Relaxed structures: LaSb5O12

In LaSb5O12, one La atom in 4 was replaced by Sc or Sm. All runs used one cell of 72 atoms, in which the atoms and the lattice relaxed.

LaSb5O12 (R-3m), relaxed in PBEsol (our DFT code):
{"group": "R-3m", "cell": {"a": 7.307, "c": 16.476}, "sites": [["La", "3a", 0, 0, 0], ["O", "18h", 0.0684, 0.5342, 0.3823], ["O", "18h", 0.0817, 0.5409, 0.7987], ["Sb", "6c", 0, 0, 0.3491], ["Sb", "9d", 0, 0.5, 0.5]]}

LaSb5O12 (R-3m), relaxed in SG4 (VASP):
{"group": "R-3m", "cell": {"a": 7.308, "c": 16.47}, "sites": [["La", "3a", 0, 0, 0], ["O", "18h", 0.0686, 0.5343, 0.3823], ["O", "18h", 0.0817, 0.5409, 0.7986], ["Sb", "6c", 0, 0, 0.3493], ["Sb", "9d", 0, 0.5, 0.5]]}

LaSb5O12 (R-3m), relaxed in HSE06 (our DFT code):
{"group": "R-3m", "cell": {"a": 7.297, "c": 16.583}, "sites": [["La", "3a", 0, 0, 0], ["O", "18h", 0.0701, 0.5351, 0.3841], ["O", "18h", 0.0851, 0.5426, 0.8008], ["Sb", "6c", 0, 0, 0.3462], ["Sb", "9d", 0, 0.5, 0.5]]}

Sc substituting for La in LaSb5O12 (R-3m), 1 in 4, relaxed in PBEsol (our DFT code) (doubtful: the result may have an error that comes from the set-up or the analysis):
72
Lattice="-0.0448 8.4435 5.4726 -7.3347 -4.183 5.4726 7.293 -4.2106 5.3953" pbc="T T T"
O -1.355 -0.716 1.981
O -0.058 1.531 1.981
O 1.487 -0.859 2.292
O -0.102 -1.642 4.593
O -1.484 0.857 4.63
O 1.371 0.909 4.593
Sb 3.464 -2 5.066
Sb -3.66 -2.122 5.179
Sb 0.008 4.23 5.179
Sc 6.625 -3.825 5.412
La -3.683 2.126 5.495
Sb -0.024 0.014 5.682
O 4.984 -2.878 6.127
O -5.109 -2.925 6.226
O 2.108 -2.87 6.203
O -3.621 -0.426 6.23
O 3.539 -0.39 6.203
O -1.442 3.349 6.23
O -0.021 5.886 6.226
O -2.226 -2.987 6.262
O 1.474 3.422 6.262
O 1.356 -4.974 7.575
O -0.05 -2.596 7.625
O -5.036 1.339 7.579
O -2.276 1.314 7.626
O 2.223 1.341 7.625
O 4.985 1.312 7.575
O -3.678 3.692 7.579
O -1.397 -5.029 7.678
O 3.656 3.723 7.678
Sb -5.528 -3.149 8.116
Sb 5.428 -3.134 8.117
Sb -0.037 6.362 8.116
Sb -1.865 -3.17 8.208
Sb 1.777 -3.13 8.15
Sb -3.681 0.011 8.163
Sb 3.599 0.026 8.15
Sb -5.528 3.191 8.211
Sb -1.85 3.182 8.163
Sb 1.812 3.2 8.208
O 3.618 -3.697 8.635
O 5.01 -1.285 8.635
O -5.097 -1.287 8.691
O -1.434 5.057 8.691
O -3.7 -3.662 8.785
O -2.318 -1.315 8.762
O 2.248 -1.298 8.756
O -0.02 2.665 8.762
O 1.321 5.035 8.785
O -1.463 -3.39 10.143
O 1.438 -3.438 10.08
O -3.687 0.434 10.101
O 3.696 0.474 10.08
O -5.094 2.941 10.089
O -2.219 2.976 10.101
O 2.204 2.962 10.143
O -0.057 -5.969 10.155
O 5.14 3.033 10.155
Sb -0.077 0.044 10.628
La -3.734 -2.037 10.897
La -0.103 4.252 10.897
Sb -0.004 -4.226 11.195
Sb -3.688 2.129 11.157
Sb 3.658 2.117 11.195
O 1.395 -0.806 11.646
O -1.539 -0.756 11.712
O -0.115 1.71 11.712
Sb -1.847 -1.054 13.645
Sb -0.011 2.127 13.645
O -0.042 -1.664 14.062
O 1.42 0.868 14.062
O -1.348 0.778 14.326

Sc substituting for La in LaSb5O12 (R-3m), 1 in 4, relaxed in SG4 (VASP) (doubtful: the result may have an error that comes from the set-up or the analysis):
72
Lattice="-0.0428 8.4432 5.4695 -7.3334 -4.1846 5.4695 7.2926 -4.2104 5.3948" pbc="T T T"
O -1.352 -0.719 1.983
O -0.053 1.53 1.983
O 1.488 -0.859 2.281
O -0.097 -1.642 4.593
O -1.481 0.855 4.629
O 1.373 0.905 4.593
Sb 3.477 -2.008 5.062
Sb -3.66 -2.12 5.17
Sb 0.006 4.229 5.17
Sc 6.648 -3.838 5.41
La -3.68 2.124 5.493
Sb -0.022 0.013 5.685
O 4.993 -2.883 6.127
O -5.11 -2.922 6.221
O 2.115 -2.874 6.2
O -3.623 -0.426 6.227
O 3.546 -0.396 6.2
O -1.442 3.35 6.227
O -0.025 5.886 6.221
O -2.227 -2.984 6.257
O 1.47 3.42 6.257
O 1.356 -4.976 7.571
O -0.048 -2.596 7.616
O -5.038 1.339 7.575
O -2.278 1.315 7.62
O 2.224 1.339 7.616
O 4.987 1.313 7.571
O -3.679 3.693 7.575
O -1.398 -5.027 7.669
O 3.654 3.724 7.669
Sb -5.525 -3.151 8.114
Sb 1.779 -3.132 8.147
Sb 5.431 -3.136 8.112
Sb 3.602 0.025 8.147
Sb -0.034 6.36 8.114
Sb -1.863 -3.168 8.202
Sb -3.681 0.011 8.16
Sb -5.526 3.19 8.208
Sb -1.85 3.182 8.16
Sb 1.811 3.197 8.202
O 3.619 -3.698 8.636
O 5.012 -1.286 8.636
O -5.095 -1.288 8.691
O -1.432 5.056 8.691
O -3.698 -3.663 8.781
O -2.316 -1.314 8.758
O 2.248 -1.298 8.753
O -0.02 2.662 8.758
O 1.323 5.034 8.781
O -0.06 -5.964 10.149
O -1.46 -3.389 10.136
O 1.437 -3.437 10.076
O -3.684 0.433 10.099
O 3.695 0.474 10.076
O -5.09 2.938 10.088
O -2.217 2.974 10.099
O 2.205 2.959 10.136
O 5.135 3.033 10.149
Sb -0.075 0.043 10.619
La -3.731 -2.039 10.891
La -0.1 4.25 10.891
Sb -0.004 -4.227 11.193
Sb -3.683 2.126 11.16
Sb 3.658 2.117 11.193
O 1.396 -0.806 11.645
O -1.535 -0.758 11.706
O -0.112 1.708 11.706
Sb -1.849 -1.052 13.639
Sb -0.013 2.127 13.639
O -0.041 -1.658 14.071
O 1.415 0.865 14.071
O -1.353 0.781 14.318

Sc substituting for La in LaSb5O12 (R-3m), 1 in 4, relaxed in r2SCAN (our DFT code) (doubtful: the result may have an error that comes from the set-up or the analysis):
72
Lattice="-0.0375 8.4399 5.4857 -7.3279 -4.1874 5.4857 7.295 -4.2117 5.4225" pbc="T T T"
O -1.342 -0.717 2.01
O -0.05 1.52 2.01
O 1.457 -0.842 2.291
O -0.087 -1.635 4.588
O -1.467 0.847 4.621
O 1.372 0.892 4.588
Sb 3.489 -2.015 5.115
Sb -3.652 -2.122 5.21
Sb 0.011 4.223 5.21
Sc 6.648 -3.838 5.432
La -3.68 2.125 5.511
Sb -0.019 0.011 5.674
O 2.135 -2.878 6.243
O 5.001 -2.887 6.163
O 3.56 -0.41 6.243
O -2.224 -2.978 6.293
O -5.089 -2.923 6.254
O -3.619 -0.438 6.264
O -1.43 3.353 6.264
O 1.467 3.414 6.293
O -0.013 5.869 6.254
O 1.351 -4.976 7.639
O -5.022 1.341 7.632
O 4.985 1.317 7.639
O -3.673 3.679 7.632
O -1.38 -5.024 7.732
O -0.038 -2.617 7.675
O -2.286 1.319 7.673
O 2.247 1.341 7.675
O 3.661 3.706 7.732
Sb -5.518 -3.155 8.133
Sb 5.439 -3.141 8.144
Sb -0.027 6.355 8.133
Sb 0.033 -6.319 8.209
Sb -1.857 -3.17 8.229
Sb 1.787 -3.138 8.181
Sb -3.674 0.008 8.188
Sb 3.611 0.021 8.181
Sb 5.489 3.131 8.209
Sb -5.519 3.186 8.24
Sb -1.844 3.178 8.188
Sb 1.817 3.192 8.229
O 3.628 -3.687 8.639
O 5.006 -1.299 8.639
O -5.073 -1.301 8.689
O -1.411 5.044 8.689
O -3.69 -3.655 8.775
O -2.319 -1.323 8.758
O 2.268 -1.309 8.757
O -0.014 2.669 8.758
O 1.32 5.023 8.775
O 1.434 -3.44 10.102
O -3.678 0.44 10.117
O 3.696 0.477 10.102
O -5.076 2.93 10.106
O -2.22 2.965 10.117
O -0.048 -5.959 10.181
O -1.448 -3.395 10.155
O 2.216 2.951 10.155
O 5.136 3.021 10.181
Sb -0.063 0.036 10.689
La -3.72 -2.046 10.926
La -0.088 4.244 10.926
Sb -0.002 -4.225 11.211
Sb -3.681 2.125 11.174
Sb 3.658 2.114 11.211
O 1.397 -0.807 11.712
O -1.515 -0.76 11.771
O -0.1 1.691 11.771
O -0.033 -1.633 14.11
O 1.398 0.845 14.11
O -1.336 0.771 14.361

Sm substituting for La in LaSb5O12 (R-3m), 1 in 4, spin-polarized, relaxed in PBEsol (our DFT code):
{"group": "R-3m", "cell": {"a": 14.607, "c": 16.388}, "sites": [["La", "9e", 0, 0.5, 0], ["O", "18h", 0.0625, 0.1249, 0.8708], ["O", "18h", 0.0661, 0.1321, 0.2834], ["O", "18h", 0.1002, 0.2004, 0.047], ["O", "18h", 0.1038, 0.2076, 0.4651], ["O", "36i", 0.0343, 0.2672, 0.6183], ["O", "36i", 0.0406, 0.2701, 0.2006], ["Sb", "6c", 0, 0, 0.3486], ["Sb", "18g", 0, 0.2501, 0.5], ["Sb", "18h", 0.0001, 0.5, 0.3505], ["Sb", "18h", 0.0833, 0.1666, 0.1651], ["Sm", "3a", 0, 0, 0]]}

Sm substituting for La in LaSb5O12 (R-3m), 1 in 4, spin-polarized, relaxed in r2SCAN (our DFT code):
{"group": "R-3m", "cell": {"a": 14.612, "c": 16.44}, "sites": [["La", "9e", 0, 0.5, 0], ["O", "18h", 0.0617, 0.1234, 0.8701], ["O", "18h", 0.0656, 0.1312, 0.2818], ["O", "18h", 0.1009, 0.2018, 0.0478], ["O", "18h", 0.1044, 0.2088, 0.4669], ["O", "36i", 0.0349, 0.2673, 0.6173], ["O", "36i", 0.0416, 0.2705, 0.1987], ["Sb", "6c", 0, 0, 0.3469], ["Sb", "18g", 0, 0.2501, 0.5], ["Sb", "18h", 0.0005, 0.5002, 0.3492], ["Sb", "18h", 0.0834, 0.1668, 0.1646], ["Sm", "3a", 0, 0, 0]]}

Sm substituting for La in LaSb5O12 (R-3m), 1 in 4, spin-polarized, relaxed in HSE06 (our DFT code):
{"group": "R-3m", "cell": {"a": 14.59, "c": 16.475}, "sites": [["La", "9e", 0, 0.5, 0], ["O", "18h", 0.0614, 0.1229, 0.8696], ["O", "18h", 0.0656, 0.1312, 0.2813], ["O", "18h", 0.1008, 0.2016, 0.0485], ["O", "18h", 0.1047, 0.2094, 0.4672], ["O", "36i", 0.035, 0.2674, 0.6166], ["O", "36i", 0.0422, 0.2708, 0.1983], ["Sb", "6c", 0, 0, 0.3456], ["Sb", "18g", 0, 0.2501, 0.5], ["Sb", "18h", 0.0004, 0.5002, 0.3479], ["Sb", "18h", 0.0833, 0.1667, 0.1648], ["Sm", "3a", 0, 0, 0]]}
